Crystal record: In7NAs6 (R3)

In7NAs6 was derived from Al7NAs6 (R3; itself made from AlAs by substitution) by replacing Al by In.

r2SCAN: meta-GGA DFT (our DFT code), gave the structure
HISS: hybrid DFT (our DFT code), at the r2SCAN geometry
PBEsol: plane-wave DFT (our DFT code), relaxed for itself

Computing times, on virtual CPUs of a shared Intel Xeon server
Method | k-points | One run
r2SCAN (our DFT code) | 4×4×4 | 3 min on 2 CPUs
r2SCAN (VASP) | 4×4×4 | not given
PBEsol (our DFT code) | 4×4×4 | 2.6 min on 1 CPU
r2SCAN+D3(BJ)-ATM (our DFT code) | 4×4×4 | 2.7 min on 1 CPU
HISS (our DFT code) | 2×2×2 | 3.8 min on 1 CPU
One run is the wall time to compute the 14-atom cell from scratch, at fixed geometry with those k-points, plus any analysis of its bands, orbitals and charges, which differs between methods.

The hardness isn't simulated, but is estimated as 0.151 times the shear modulus, by Teter's empirical rule. In tests on known covalent crystals, that was typically within 20% of the measured hardness, and at times 50% off. It leaves out the hardening of real samples by alloying, dopants and other defects. HISS is a doubly range-separated hybrid on PBE, with exact exchange only at middle range.

The crystal is trigonal (R3). Its primitive cell in extended XYZ format, in Å:
14
Lattice="5.5493 3.2039 3.4326 -5.5493 3.2039 3.4326 0 -6.4078 3.4326" pbc="T T T"
N 0 0 7.745
In 0 0 9.959
In -0.717 1.97 7.025
In -1.348 -1.606 7.025
In -2.338 0.497 3.381
In 2.065 -0.364 7.025
In 1.599 1.776 3.381
In 0.739 -2.273 3.381
As -4.806 0.891 4.184
As -0.752 2.321 4.395
As -1.634 -1.811 4.395
As 3.175 3.717 4.184
As 2.386 -0.509 4.395
As 1.632 -4.608 4.184

Property | Method and value
Band gap (eV) | r2SCAN gives 0.00, HISS gives 0.45, PBEsol gives 0.00
Formation energy (eV/atom) | r2SCAN gives −0.300, PBEsol gives −0.124
Volume per atom (Å³) | r2SCAN gives 26.16, PBEsol gives 25.86
Bulk modulus (GPa) | PBEsol gives 62
Vickers hardness estimate (GPa) | PBEsol gives 4.1
Shear modulus (GPa) | PBEsol gives 27

It has no band gap in r2SCAN.

At 0 K, PBEsol finds no imaginary vibration at the zone centre.